Crystal record: TaSi6CGe6 (R3m)

TaSi6CGe6 was derived from SnSi6CGe6 (R3m; itself made from SiGe by substitution) by replacing Sn by Ta.

How was it computed?
Structure relaxed by r2SCAN in the program VASP. Relaxed separately: PBEsol (VASP) and the machine-learned potential MACE-MPA-0.

Computing times, on virtual CPUs of a shared Intel Xeon server
Method | k-points | One run
r2SCAN (VASP) | 9×9×9 | 8.3 min on 16 CPUs
PBEsol (VASP) | 9×9×9 | 4.4 min on 16 CPUs
MACE-MPA-0 | n/a | under 1 s on 1 CPU
One run is the wall time to compute the 14-atom cell from scratch, at fixed geometry with those k-points, plus any analysis of its bands, orbitals and charges, which differs between methods.

A machine-learned potential finds that this structure, once disturbed, distorts and gains at least 64 meV per atom. The formation energy's elemental references include diamond-cubic C. The density of states is a broadened average over interpolated bands, and can be 20% or more from the value at the Fermi level itself.

Where are the atoms?
The crystal is trigonal (R3m). Its primitive cell in extended XYZ format, in Å:
14
Lattice="3.8537 0 0 -1.9269 -3.3374 0 0 2.2249 -21.7828" pbc="T T T"
C 0 0 -6.614
Si 0 0 -0.185
Si 1.927 -1.112 -3.412
Si 0 -2.225 -6.604
Si 1.927 -1.112 -12.297
Si 1.927 1.112 -15.516
Si 0 0 -18.742
Ge 1.927 -1.112 -1.013
Ge 0 -2.225 -4.207
Ge 1.927 -1.112 -9.928
Ge 1.927 1.112 -13.117
Ge 0 0 -16.345
Ge 1.927 -1.112 -19.571
Ta 0 0 -8.589

What is known of its stability?
At 0 K, MACE-MPA-0 finds it unstable, with imaginary vibration in a supercell of 56 atoms (down to 144i cm⁻¹). In r2SCAN it is unstable against its elements.

What does the calculation predict?
Property | r2SCAN | PBEsol | MACE-MPA-0
Formation energy (eV/atom) | 0.268 | 0.271 | 0.211
Volume per atom (Å³) | 20.01 | 19.76 | 20.03
Bulk modulus (GPa) | n/a | n/a | 83
Density of states within 0.4 eV of E_F (states/eV per atom) | 0.21 | 0.28 | n/a

It has no band gap in r2SCAN.